Computed properties of GdYAl2O6 (R32)

This crystal was built from DyAlO3 (R-3c) by replacing Dy by Y, then replacing 50% of the Y by Gd in an ordered pattern.

PBE: plane-wave DFT (VASP), gave the structure
HSEsol: hybrid DFT (VASP), at the PBE geometry
MACE-MPA-0: machine-learned potential, relaxed for itself

Computing times, on virtual CPUs of a shared server
Method | k-points | One run
PBE (VASP) | 6×6×6 | 4.2 min on 2 CPUs
r2SCAN+rVV10 (VASP) | 6×6×6 | 5.8 min on 4 CPUs
HSEsol (VASP) | 3×3×3 | 14 min on 6 CPUs
MACE-MPA-0 | n/a | under 1 s on 1 CPU
One run is the wall time to compute the 10-atom cell from scratch, at fixed geometry with those k-points, plus any analysis of its bands, orbitals and charges, which differs between methods.

PBE: Without U the 4f levels lie too near the Fermi level. HSEsol: An open 4f shell can settle in one of several states. The spins were started parallel, and another order may lie lower. A review of the runs doubts the band gap from HSEsol (VASP), as the step to a band edge, which was taken from another method's bands, may not hold here.

data_GdYAl2O6
_symmetry_space_group_name_H-M 'R32'
_symmetry_Int_Tables_number 155
_cell_length_a 5.321
_cell_length_b 5.321
_cell_length_c 12.804
_cell_angle_alpha 90
_cell_angle_beta 90
_cell_angle_gamma 120
loop_
_atom_site_label
_atom_site_fract_x
_atom_site_fract_y
_atom_site_fract_z
O1 0 0.5757 0.5
O2 0 0.4304 0
Al1 0 0 0.25
Gd1 0 0 0
Y1 0 0 0.5

Gd has 3 O at 2.29 Å; Y has 3 O at 2.26 Å; Al has 6 O at 1.91 Å.

At 0 K, MACE-MPA-0 finds no imaginary vibration in a supercell of 80 atoms.

Property | Method and value
Band gap (eV) | PBE gives 3.13, HSEsol gives 6.60
Formation energy (eV/atom) | PBE gives −3.291, MACE-MPA-0 gives −3.427
Spin moment per atom (μB) | PBE gives 0.70, HSEsol gives 0.70
Volume per atom (Å³) | PBE gives 10.47, MACE-MPA-0 gives 10.45
Bulk modulus (GPa) | MACE-MPA-0 gives 193
Harmonic-mean hole mass (m_e) | PBE gives 0.95

In PBE the valence edge is mainly O p; the conduction edge is mainly Gd f.